Relaxed structures: Ti3InAl2

Films of Ti3InAl2 with (110) faces were cut to different thicknesses. Each has the bulk's composition, and bare surfaces. The in-plane lattice was held at the bulk's, and all atoms relaxed.

The (110) surface of Ti3InAl2 (P4/mmm), 4.0 Å film, relaxed in r2SCAN:
12
Lattice="12.2766 0 0 0 4.0769 0 0 0 15.0242" pbc="T T F"
In 6.138 0 6.31
Al 2.026 0 6.614
Al 10.251 0 6.614
Ti 0 2.038 6.579
Ti 4.031 2.038 6.564
Ti 8.246 2.038 6.564
Ti 0 0 8.446
Al 2.026 2.038 8.41
Al 10.251 2.038 8.41
Ti 4.031 0 8.46
Ti 8.246 0 8.46
In 6.138 2.038 8.714

The (110) surface of Ti3InAl2 (P4/mmm), 4.0 Å film, relaxed in PBEsol:
12
Lattice="12.1654 0 0 0 4.0523 0 0 0 15.0242" pbc="T T F"
In 6.083 0 6.305
Al 2.012 0 6.601
Al 10.154 0 6.601
Ti 0 2.026 6.588
Ti 4.001 2.026 6.575
Ti 8.164 2.026 6.575
Ti 0 0 8.436
Ti 4.001 0 8.449
Ti 8.164 0 8.449
Al 2.012 2.026 8.423
Al 10.154 2.026 8.423
In 6.083 2.026 8.719

The (110) surface of Ti3InAl2 (P4/mmm), 4.0 Å film, relaxed in r2SCAN+SOC:
12
Lattice="12.2752 0 0 0 4.0765 0 0 0 15.0242" pbc="T T F"
In 6.138 0 6.311
Al 2.026 0 6.614
Al 10.249 0 6.614
Ti 0 2.038 6.578
Ti 4.031 2.038 6.564
Ti 8.244 2.038 6.564
Ti 0 0 8.446
Al 2.026 2.038 8.41
Al 10.249 2.038 8.41
Ti 4.031 0 8.46
Ti 8.244 0 8.46
In 6.138 2.038 8.713

The (110) surface of Ti3InAl2 (P4/mmm), 6.1 Å film, relaxed in r2SCAN:
18
Lattice="12.2766 0 0 0 4.0769 0 0 0 17.0483" pbc="T T F"
In 6.138 0 6.259
Al 1.982 0 6.54
Al 10.295 0 6.54
Ti 3.944 2.038 6.549
Ti 8.333 2.038 6.549
Ti 0 2.038 6.569
Ti 0 0 8.524
Ti 3.947 0 8.524
Ti 8.33 0 8.524
Al 1.995 2.038 8.524
In 6.138 2.038 8.524
Al 10.281 2.038 8.524
Al 1.982 0 10.509
Al 10.295 0 10.509
Ti 0 2.038 10.48
Ti 3.944 2.038 10.499
Ti 8.333 2.038 10.499
In 6.138 0 10.789

The (110) surface of Ti3InAl2 (P4/mmm), 6.1 Å film, relaxed in PBEsol:
18
Lattice="12.1654 0 0 0 4.0523 0 0 0 17.0483" pbc="T T F"
In 6.083 0 6.275
Al 1.969 0 6.545
Al 10.196 0 6.545
Ti 0 2.026 6.598
Ti 3.92 2.026 6.576
Ti 8.245 2.026 6.576
Ti 0 0 8.524
Ti 3.927 0 8.524
Ti 8.239 0 8.524
Al 1.98 2.026 8.524
In 6.083 2.026 8.524
Al 10.185 2.026 8.524
Al 1.969 0 10.504
Al 10.196 0 10.504
Ti 0 2.026 10.45
Ti 3.92 2.026 10.472
Ti 8.245 2.026 10.472
In 6.083 0 10.773

The (110) surface of Ti3InAl2 (P4/mmm), 6.1 Å film, relaxed in r2SCAN+SOC:
18
Lattice="12.2752 0 0 0 4.0765 0 0 0 17.0483" pbc="T T F"
In 6.138 0 6.263
Al 1.981 0 6.538
Al 10.294 0 6.538
Ti 3.943 2.038 6.55
Ti 8.332 2.038 6.55
Ti 0 2.038 6.567
Ti 0 0 8.524
Ti 3.944 0 8.524
Ti 8.331 0 8.524
Al 1.994 2.038 8.524
In 6.138 2.038 8.524
Al 10.281 2.038 8.524
Al 1.981 0 10.51
Al 10.294 0 10.51
Ti 0 2.038 10.481
Ti 3.943 2.038 10.498
Ti 8.332 2.038 10.498
In 6.138 0 10.785

The (110) surface of Ti3InAl2 (P4/mmm), 8.1 Å film, relaxed in r2SCAN+SOC:
24
Lattice="12.2752 0 0 0 4.0765 0 0 0 19.0725" pbc="T T F"
In 6.138 0 6.235
Al 1.965 0 6.55
Al 10.31 0 6.55
Ti 0 2.038 6.593
Ti 3.917 2.038 6.554
Ti 8.358 2.038 6.554
In 6.138 2.038 8.443
Ti 3.935 0 8.526
Ti 8.34 0 8.526
Al 1.994 2.038 8.504
Al 10.282 2.038 8.504
Ti 0 0 8.553
Ti 0 2.038 10.519
Ti 3.935 2.038 10.547
Ti 8.34 2.038 10.547
Al 1.994 0 10.568
In 6.138 0 10.629
Al 10.282 0 10.568
Ti 0 0 12.479
Ti 3.917 0 12.519
Ti 8.358 0 12.519
Al 1.965 2.038 12.522
Al 10.31 2.038 12.522
In 6.138 2.038 12.837
